Magnetic moments of NiV2O6 (P-1)

The starting structure is Materials Project mp-28162.

VASP relaxed the atoms and the lattice in PBE+U, with PBE PAW potentials (O, V_pv, Ni_pv), a 520 eV cutoff, Gaussian smearing of 0.05 eV, U = 3.25 eV on V d, U = 6.2 eV on Ni d and 5×3×3 k-points along the computed cell's own vectors. r2SCAN was run once at that geometry, with no U, from the same starting spins. The spins are collinear and spin–orbit coupling is left out, so no moment has an orbital part. An atom's moment is the part within a sphere round it, so the atoms' moments needn't add up to the cell's. In a test, such moments on V to Ni lay typically 0.2 to 0.4 μB from measured ordered moments. In a test, a search of spin orders like the one below ended with antiparallel spins for three in four known antiferromagnets, and with parallel ones for seven in eight ferromagnets.

Computing times, on virtual CPUs of a shared server
Method | k-points | Work | Runs | Total CPU time
PBE+U (VASP) | 5×3×3 | 1 cell of 27 atoms, relaxed | 8 | 13 h
r2SCAN (VASP) | 5×3×3 | 1 cell of 27 atoms, fixed geometry | 1 | 2.3 h
A total includes any relaxation, mostly from another method's geometry, and further runs for band edges, spin states, other properties or references, whose cells and meshes can differ.

The PBE+U formation energy is against the pure elements, each relaxed by the same method but with no U on V or Ni. It includes the fitted corrections of Wang et al. (2021) that the Materials Project uses: −0.687 eV for each O, −1.700 eV for each V and −2.541 eV for each Ni. In a test on known compounds, such values lay typically 0.05 eV per atom from measured enthalpies, and over 0.18 in one case of ten. It doesn't show whether the crystal is stable against other compounds.

The crystal is triclinic (P-1). Its 27-atom cell in fractional coordinates:
a, b, c = 4.869, 7.264, 8.959 Å; α, β, γ = 102.16°, 90.16°, 94.13°
O 0.7924 0.4714 0.2456
O 0.2076 0.5286 0.7544
O 0.2973 0.5276 0.4226
O 0.7027 0.4724 0.5774
O 0.2973 0.5251 0.0858
O 0.7027 0.4749 0.9142
O 0.3648 0.2128 0.2004
O 0.6352 0.7872 0.7996
O 0.6589 0.8322 0.1067
O 0.3424 0.1654 0.4892
O 0.6576 0.8346 0.5108
O 0.1706 0.8496 0.6407
O 0.8294 0.1504 0.3593
O 0.8932 0.1768 0.6987
O 0.1068 0.8232 0.3013
O 0.8301 0.1525 0.0188
O 0.1699 0.8475 0.9812
O 0.3411 0.1678 0.8933
V 0.8824 0.4174 0.7367
V 0.1176 0.5826 0.2633
V 0.5475 0.2861 0.392
V 0.4525 0.7139 0.608
V 0.5457 0.287 0.0326
V 0.4543 0.713 0.9674
Ni 0.9926 0.9864 0.8333
Ni 0.0074 0.0136 0.1667
Ni 0 0 0.5

Spin moments in μB, in the same order of atoms:
PBE+U: 0.00 0.00 0.00 0.00 0.00 0.00 0.01 0.01 0.00 0.00 0.00 0.02 0.02 0.02 0.02 0.02 0.02 0.00 0.06 0.06 0.10 0.10 0.10 0.10 1.78 1.78 1.77
r2SCAN: 0.00 0.00 0.00 0.00 0.00 0.00 0.03 0.03 0.03 0.03 0.03 0.05 0.05 0.05 0.05 0.05 0.05 0.03 0.07 0.07 0.10 0.10 0.10 0.10 1.65 1.65 1.62

Net spin moment of the 27-atom cell: PBE+U gives 6.00 μB, r2SCAN gives 6.00 μB
Formation energy: PBE+U gives −2.091 eV/atom
Volume: PBE+U gives 11.44 Å³ per atom

In PBE+U the state given has parallel spins, and a gap at the computed k-points. Its spins started with sizes of 3 μB on V and 1 μB on Ni. The crystal was first relaxed from a start with parallel spins, and two other patterns of signs were then tried at that geometry. The first state is the one given. The nearest other had antiparallel spins that don't cancel, with a net moment of 2.00 μB for this cell, and lay within 1 meV per atom of Ni of it, above or below. So small a difference leaves the true order open. The relaxation kept the symmetry of the atoms and their starting spins. Any distortions of under 0.02 Å were then averaged out.